Relaxed structures: GdSI

In a sheet of GdSI, one S atom in 12 was replaced by P, Cl or Bi. All runs used one cell of 36 atoms, in which the atoms and the in-plane lattice relaxed.

A sheet of GdSI, spin-polarized, relaxed in PBEsol:
36
Lattice="5.3263 12.5616 0 -10.6525 0 0 0 0 19.7654" pbc="T T F"
I -5.326 2.094 6.531
I 0 2.094 6.531
I -5.326 6.281 6.531
I 0 6.281 6.531
I -5.326 10.468 6.531
I 0 10.468 6.531
Gd -5.326 0 8.738
Gd 0 0 8.738
Gd -5.326 4.187 8.738
Gd 0 4.187 8.738
Gd -5.326 8.374 8.738
Gd 0 8.374 8.738
S -7.989 0 9.268
S -2.663 0 9.268
S -7.989 4.187 9.268
S -2.663 4.187 9.268
S -2.663 8.374 9.268
S 2.663 8.374 9.268
S -5.326 2.094 10.497
S 0 2.094 10.497
S -5.326 6.281 10.497
S 0 6.281 10.497
S -5.326 10.468 10.497
S 0 10.468 10.497
Gd -7.989 2.094 11.028
Gd -2.663 2.094 11.028
Gd -2.663 6.281 11.028
Gd 2.663 6.281 11.028
Gd -2.663 10.468 11.028
Gd 2.663 10.468 11.028
I -7.989 0 13.235
I -2.663 0 13.235
I -7.989 4.187 13.235
I -2.663 4.187 13.235
I -2.663 8.374 13.235
I 2.663 8.374 13.235

A sheet of GdSI, spin-polarized, relaxed in r2SCAN:
36
Lattice="5.3785 12.7679 0 -10.7571 0 0 0 0 19.7654" pbc="T T F"
I -5.379 2.128 6.49
I 0 2.128 6.49
I -5.379 6.384 6.49
I 0 6.384 6.49
I -5.379 10.64 6.49
I 0 10.64 6.49
Gd -5.379 0 8.715
Gd 0 0 8.715
Gd -5.379 4.256 8.715
Gd 0 4.256 8.715
Gd -5.379 8.512 8.715
Gd 0 8.512 8.715
S -8.068 0 9.275
S -2.689 0 9.275
S -8.068 4.256 9.275
S -2.689 4.256 9.275
S -2.689 8.512 9.275
S 2.689 8.512 9.275
S -5.379 2.128 10.49
S 0 2.128 10.49
S -5.379 6.384 10.49
S 0 6.384 10.49
S -5.379 10.64 10.49
S 0 10.64 10.49
Gd -8.068 2.128 11.05
Gd -2.689 2.128 11.05
Gd -2.689 6.384 11.05
Gd 2.689 6.384 11.05
Gd -2.689 10.64 11.05
Gd 2.689 10.64 11.05
I -8.068 0 13.275
I -2.689 0 13.275
I -8.068 4.256 13.275
I -2.689 4.256 13.275
I -2.689 8.512 13.275
I 2.689 8.512 13.275

P substituting for S in a sheet of GdSI, 1 in 12, spin-polarized, relaxed in PBEsol:
36
Lattice="5.3364 12.5709 0 -10.6728 0 0 0 0 19.7654" pbc="T T F"
I -5.373 2.09 6.542
I 0.037 2.09 6.542
I -5.336 6.285 6.534
I 0 6.285 6.534
I -5.299 10.481 6.542
I -0.037 10.481 6.542
Gd -5.336 4.188 8.739
Gd 0 4.188 8.739
Gd -5.336 8.383 8.739
Gd 0 8.383 8.739
Gd -5.318 0 8.76
Gd -0.018 0 8.76
P -8.005 0 9.222
S -2.668 0 9.293
S -8.005 4.209 9.251
S -2.668 4.183 9.264
S -2.668 8.362 9.251
S 2.668 8.388 9.264
S -5.33 2.108 10.512
S -0.006 2.108 10.512
S -5.336 6.285 10.496
S 0 6.285 10.496
S -5.343 10.463 10.512
S 0.006 10.463 10.512
Gd -8.005 2.119 11.01
Gd -2.668 2.1 11.038
Gd -2.668 6.278 11.014
Gd 2.668 6.292 11.014
Gd -2.668 10.452 11.01
Gd 2.668 10.471 11.038
I -8.005 0 13.187
I -2.668 0 13.243
I -8.005 4.209 13.226
I -2.668 4.2 13.238
I -2.668 8.362 13.226
I 2.668 8.371 13.238

P substituting for S in a sheet of GdSI, 1 in 12, spin-polarized, relaxed in r2SCAN:
36
Lattice="5.4084 12.8332 0 -10.8168 0 0 0 0 19.7654" pbc="T T F"
I -5.45 2.114 6.528
I 0.041 2.114 6.528
I -5.408 6.417 6.49
I 0 6.417 6.49
I -5.367 10.719 6.528
I -0.041 10.719 6.528
Gd -5.398 4.284 8.715
Gd -0.01 4.284 8.715
Gd -5.419 8.549 8.715
Gd 0.01 8.549 8.715
Gd -5.36 0 8.779
Gd -0.049 0 8.779
P -8.113 0 9.246
S -8.113 4.335 9.223
S -2.704 8.498 9.223
S -2.704 4.271 9.268
S 2.704 8.562 9.268
S -2.704 0 9.355
S -5.396 2.182 10.513
S -0.012 2.182 10.513
S -5.408 6.417 10.488
S 0 6.417 10.488
S -5.42 10.651 10.513
S 0.012 10.651 10.513
Gd -8.113 2.242 10.986
Gd -2.704 6.398 11.028
Gd 2.704 6.435 11.028
Gd -2.704 10.591 10.986
Gd -2.704 2.159 11.081
Gd 2.704 10.674 11.081
I -8.113 0 13.099
I -2.704 0 13.29
I -8.113 4.308 13.256
I -2.704 4.298 13.284
I -2.704 8.525 13.256
I 2.704 8.535 13.284

Cl substituting for S in a sheet of GdSI, 1 in 12, spin-polarized, relaxed in PBEsol:
36
Lattice="5.3363 12.615 0 -10.6725 0 0 0 0 19.7654" pbc="T T F"
I -5.452 2.112 6.517
I 0.116 2.112 6.517
I -5.336 6.308 6.543
I 0 6.308 6.543
I -5.22 10.503 6.517
I -0.116 10.503 6.517
Gd -5.251 0 8.689
Gd -0.085 0 8.689
Gd -5.341 4.205 8.749
Gd 0.005 4.205 8.749
Gd -5.331 8.41 8.749
Gd -0.005 8.41 8.749
Cl -8.004 0 9.235
S -2.668 0 9.236
S -8.004 4.213 9.29
S -2.668 4.181 9.26
S -2.668 8.402 9.29
S 2.668 8.434 9.26
S -5.358 2.06 10.478
S 0.021 2.06 10.478
S -5.336 6.308 10.502
S 0 6.308 10.502
S -5.315 10.555 10.478
S -0.021 10.555 10.478
Gd -2.668 2.105 11.029
Gd -2.668 6.273 11.011
Gd 2.668 6.342 11.011
Gd 2.668 10.51 11.029
Gd -8.004 2.209 11.108
Gd -2.668 10.406 11.108
I -8.004 0 13.204
I -2.668 0 13.23
I -2.668 4.192 13.238
I 2.668 8.423 13.238
I -8.004 4.263 13.276
I -2.668 8.352 13.276

Cl substituting for S in a sheet of GdSI, 1 in 12, spin-polarized, relaxed in r2SCAN:
36
Lattice="5.3927 12.8106 0 -10.7853 0 0 0 0 19.7654" pbc="T T F"
I -5.506 2.14 6.488
I 0.113 2.14 6.488
I -5.393 6.405 6.508
I 0 6.405 6.508
I -5.28 10.67 6.488
I -0.113 10.67 6.488
Gd -5.303 0 8.684
Gd -0.089 0 8.684
Gd -5.398 4.272 8.735
Gd 0.006 4.272 8.735
Gd -5.387 8.539 8.735
Gd -0.006 8.539 8.735
Cl -8.089 0 9.221
S -2.696 0 9.225
S -8.089 4.286 9.289
S -2.696 4.25 9.257
S -2.696 8.524 9.289
S 2.696 8.561 9.257
S -5.417 2.096 10.48
S 0.024 2.096 10.48
S -5.393 6.405 10.509
S 0 6.405 10.509
S -5.368 10.714 10.48
S -0.024 10.714 10.48
Gd -2.696 2.136 11.037
Gd -2.696 6.366 11.028
Gd 2.696 6.444 11.028
Gd 2.696 10.674 11.037
Gd -8.089 2.252 11.123
Gd -2.696 10.559 11.123
I -8.089 0 13.226
I -2.696 0 13.257
I -8.089 4.326 13.313
I -2.696 4.251 13.271
I -2.696 8.485 13.313
I 2.696 8.56 13.271

Bi substituting for S in a sheet of GdSI, 1 in 12, spin-polarized, relaxed in PBEsol:
36
Lattice="5.4115 12.536 0 -10.8229 0 0 0 0 19.7654" pbc="T T F"
I -5.034 2.142 6.55
I -0.378 2.142 6.55
I -5.789 10.394 6.55
I 0.378 10.394 6.55
I -5.411 6.268 6.585
I 0 6.268 6.585
Bi -8.117 0 8.328
Gd -5.154 0 8.716
Gd -0.257 0 8.716
Gd -5.385 4.172 8.792
Gd -0.027 4.172 8.792
Gd -5.438 8.364 8.792
Gd 0.027 8.364 8.792
S -8.117 4.169 9.203
S -2.706 8.367 9.203
S -2.706 4.179 9.339
S 2.706 8.357 9.339
S -2.706 0 9.557
S -5.399 2.075 10.522
S -0.012 2.075 10.522
S -5.411 6.268 10.546
S 0 6.268 10.546
S -5.424 10.461 10.522
S 0.012 10.461 10.522
Gd -8.117 2.06 10.922
Gd -2.706 10.476 10.922
Gd -8.117 6.226 11.013
Gd -2.706 6.31 11.013
Gd -2.706 2.15 11.172
Gd 2.706 10.386 11.172
I -8.117 0 13.132
I -8.117 4.092 13.172
I -2.706 8.444 13.172
I -2.706 4.294 13.308
I 2.706 8.242 13.308
I -2.706 0 13.354

Bi substituting for S in a sheet of GdSI, 1 in 12, spin-polarized, relaxed in r2SCAN:
36
Lattice="5.47 12.7431 0 -10.94 0 0 0 0 19.7654" pbc="T T F"
I -5.05 2.184 6.509
I -0.42 2.184 6.509
I -5.47 6.372 6.544
I 0 6.372 6.544
I -5.89 10.559 6.509
I 0.42 10.559 6.509
Bi -8.205 0 8.358
Gd -5.208 0 8.68
Gd -0.262 0 8.68
Gd -5.44 4.243 8.768
Gd -0.03 4.243 8.768
Gd -5.5 8.501 8.768
Gd 0.03 8.501 8.768
S -8.205 4.236 9.214
S -2.735 8.507 9.214
S -2.735 4.256 9.352
S 2.735 8.487 9.352
S -2.735 0 9.553
S -5.458 2.112 10.51
S -0.012 2.112 10.51
S -5.47 6.372 10.539
S 0 6.372 10.539
S -5.482 10.631 10.51
S 0.012 10.631 10.51
Gd -8.205 2.102 10.953
Gd -8.205 6.329 11.04
Gd -2.735 6.414 11.04
Gd -2.735 10.641 10.953
Gd -2.735 2.182 11.186
Gd 2.735 10.561 11.186
I -8.205 0 13.172
I -8.205 4.166 13.223
I -2.735 8.577 13.223
I -2.735 4.35 13.347
I 2.735 8.393 13.347
I -2.735 0 13.39
